Computed properties of Li5Pt (P4/mmm)

This crystal was modelled from Pd5Ni (P4/mmm) by replacing Ni by Pt, then replacing Pd by Li.

How was it computed?
r2SCAN: meta-GGA DFT (our DFT code), gave the structure
PBEsol: plane-wave DFT (our DFT code), relaxed for itself
PET-OMAD-S: machine-learned potential, relaxed for itself
HSEsol: hybrid DFT (our DFT code), relaxed for itself

Computing times, on virtual CPUs of a shared AMD EPYC server
Method | k-points | One run
r2SCAN (our DFT code) | 13×13×3 | 29 s on 1 CPU
r2SCAN (GPAW) | 13×13×3 | not given
PBEsol (our DFT code) | 13×13×3 | 14 s on 1 CPU
TPSS (VASP) | 13×13×3 | not given
HSEsol (our DFT code) | 11×11×3 | 46 s on 2 CPUs
HSE06 (our DFT code) | 11×11×3 | 42 s on 2 CPUs
PET-OMAD-S | n/a | under 1 s on 1 CPU
One run is the wall time to compute the 6-atom cell from scratch, at fixed geometry with those k-points, plus any analysis of its bands, orbitals and charges, which differs between methods.

The cell's proportions changed by 28% as it relaxed. HSEsol tends to make a metal's bands too wide and its moments too large, so a GGA is often nearer to measurement. HSEsol is HSE06's screened hybrid on PBEsol in place of PBE. The density of states is a broadened average over interpolated bands, and can be 20% or more from the value at the Fermi level itself.

Where are the atoms?
data_Li5Pt
_symmetry_space_group_name_H-M 'P4/mmm'
_symmetry_Int_Tables_number 123
_cell_length_a 3.122
_cell_length_b 3.122
_cell_length_c 10.332
_cell_angle_alpha 90
_cell_angle_beta 90
_cell_angle_gamma 90
loop_
_atom_site_label
_atom_site_fract_x
_atom_site_fract_y
_atom_site_fract_z
Pt1 0 0 0
Li1 0.5 0.5 0.5
Li2 0 0 0.2869
Li3 0.5 0.5 0.1211

What is known of its stability?
At 0 K, r2SCAN finds no imaginary vibration at the zone centre, though PET-OMAD-S finds almost no stiffness against one strain.

What does the calculation predict?
Property | Method and value
Formation energy (eV/atom) | r2SCAN gives −0.229, PBEsol gives −0.198, PET-OMAD-S gives −0.200
Volume per atom (Å³) | r2SCAN gives 16.78, PBEsol gives 16.30, PET-OMAD-S gives 16.07, HSEsol gives 16.43
Bulk modulus (GPa) | PBEsol gives 24, HSEsol gives 23
Density of states at E_F (states/eV per atom) | r2SCAN gives 0.32, PBEsol gives 0.35, HSEsol gives 0.28
Highest phonon at Γ (cm⁻¹) | r2SCAN gives 460, PBEsol gives 455, PET-OMAD-S gives 452

It has no band gap in r2SCAN. It has none in HSEsol or HSE06 either. MN12-L in the program VASP has no result, as it failed a test of convergence.